Relaxed structures: Na2AgAuTe2

The Ag and Au atoms of Na2AgAuTe2 were arranged in different patterns on the sites that they share. All patterns used one cell of 24 atoms with 8 of these sites, and the atoms and the lattice relaxed.

Na2AgAuTe2 (Amm2), unstable to distortion according to a learned potential, relaxed in PBEsol:
{"group": "Amm2", "cell": {"a": 8.259, "b": 9.314, "c": 16.149}, "sites": [["Ag", "2a", 0, 0, 0.6666], ["Ag", "2b", 0.5, 0, 0.3335], ["Ag", "4d", 0, 0.2497, 0.9164], ["Au", "2a", 0, 0, 0.1667], ["Au", "2b", 0.5, 0, 0.8336], ["Au", "4e", 0.5, 0.2499, 0.5833], ["Na", "4c", 0.2517, 0, 0.0023], ["Na", "4c", 0.2525, 0, 0.5025], ["Na", "8f", 0.248, 0.2499, 0.7476], ["Te", "2a", 0, 0, 0.333], ["Te", "2a", 0, 0, 0.8331], ["Te", "2b", 0.5, 0, 0.1666], ["Te", "2b", 0.5, 0, 0.6671], ["Te", "4d", 0, 0.2495, 0.0831], ["Te", "4e", 0.5, 0.2495, 0.9169]]}

Na2AgAuTe2 (Ama2), unstable to distortion according to a learned potential, relaxed in PBEsol:
{"group": "Ama2", "cell": {"a": 8.254, "b": 16.154, "c": 9.314}, "sites": [["Ag", "4b", 0.25, 0.167, 0.0006], ["Ag", "4b", 0.25, 0.4172, 0.7506], ["Au", "4b", 0.25, 0.1673, 0.5002], ["Au", "4b", 0.25, 0.4171, 0.2506], ["Na", "4a", 0, 0, 0.5064], ["Na", "4a", 0, 0, 0.9924], ["Na", "8c", 0.0039, 0.2523, 0.2497], ["Te", "4b", 0.25, 0.0835, 0.7493], ["Te", "4b", 0.25, 0.0835, 0.2504], ["Te", "4b", 0.25, 0.3333, 0.5], ["Te", "4b", 0.25, 0.3335, 0.0001]]}

Na2AgAuTe2 (Pmmn), relaxed in r2SCAN:
{"group": "Pmmn", "origin": 2, "cell": {"a": 4.698, "b": 8.332, "c": 8.159}, "sites": [["Ag", "2b", 0.25, 0.75, 0.9203], ["Au", "2a", 0.25, 0.25, 0.5797], ["Na", "4e", 0.25, 0.5053, 0.2617], ["Te", "2a", 0.25, 0.25, 0.9124], ["Te", "2b", 0.25, 0.75, 0.586]]}

Na2AgAuTe2 (Pmmn), relaxed in PBEsol:
{"group": "Pmmn", "origin": 2, "cell": {"a": 4.663, "b": 8.255, "c": 8.069}, "sites": [["Ag", "2b", 0.25, 0.75, 0.9193], ["Au", "2a", 0.25, 0.25, 0.5812], ["Na", "4e", 0.25, 0.504, 0.2595], ["Te", "2a", 0.25, 0.25, 0.915], ["Te", "2b", 0.25, 0.75, 0.5848]]}
